Relaxed structures: NbMo2ReS8

In NbMo2ReS8, every Re atom was replaced by Ta, W or Pt. Each began in the structure of NbMo2ReS8, and the atoms and the lattice relaxed within its symmetry.

NbMo2ReS8 (P-6m2), spin-polarized, unstable to distortion according to a learned potential, relaxed in LDA (SIESTA):
{"group": "P-6m2", "cell": {"a": 3.173, "c": 23.407}, "sites": [["Mo", "2h", "1/3", "2/3", 0.2525], ["Nb", "1e", "2/3", "1/3", 0], ["Re", "1f", "2/3", "1/3", 0.5], ["S", "2h", "1/3", "2/3", 0.0683], ["S", "2h", "1/3", "2/3", 0.4351], ["S", "2i", "2/3", "1/3", 0.1862], ["S", "2i", "2/3", "1/3", 0.3185]]}

NbMo2TaS8 (P-6m2), relaxed in LDA (SIESTA):
{"group": "P-6m2", "cell": {"a": 3.198, "c": 23.583}, "sites": [["Mo", "2h", "1/3", "2/3", 0.25], ["Nb", "1e", "2/3", "1/3", 0], ["S", "2h", "1/3", "2/3", 0.0674], ["S", "2h", "1/3", "2/3", 0.4331], ["S", "2i", "2/3", "1/3", 0.1849], ["S", "2i", "2/3", "1/3", 0.3152], ["Ta", "1f", "2/3", "1/3", 0.5]]}

NbMo2WS8 (P-6m2), relaxed in LDA (SIESTA):
{"group": "P-6m2", "cell": {"a": 3.164, "c": 23.684}, "sites": [["Mo", "2h", "1/3", "2/3", 0.25], ["Nb", "1e", "2/3", "1/3", 0], ["S", "2h", "1/3", "2/3", 0.0676], ["S", "2h", "1/3", "2/3", 0.4343], ["S", "2i", "2/3", "1/3", 0.1845], ["S", "2i", "2/3", "1/3", 0.3154], ["W", "1f", "2/3", "1/3", 0.5]]}

NbMo2PtS8 (P-6m2), relaxed in LDA (SIESTA):
{"group": "P-6m2", "cell": {"a": 3.203, "c": 23.334}, "sites": [["Mo", "2h", "1/3", "2/3", 0.2528], ["Nb", "1e", "2/3", "1/3", 0], ["Pt", "1f", "2/3", "1/3", 0.5], ["S", "2h", "1/3", "2/3", 0.068], ["S", "2h", "1/3", "2/3", 0.4337], ["S", "2i", "2/3", "1/3", 0.1868], ["S", "2i", "2/3", "1/3", 0.3186]]}
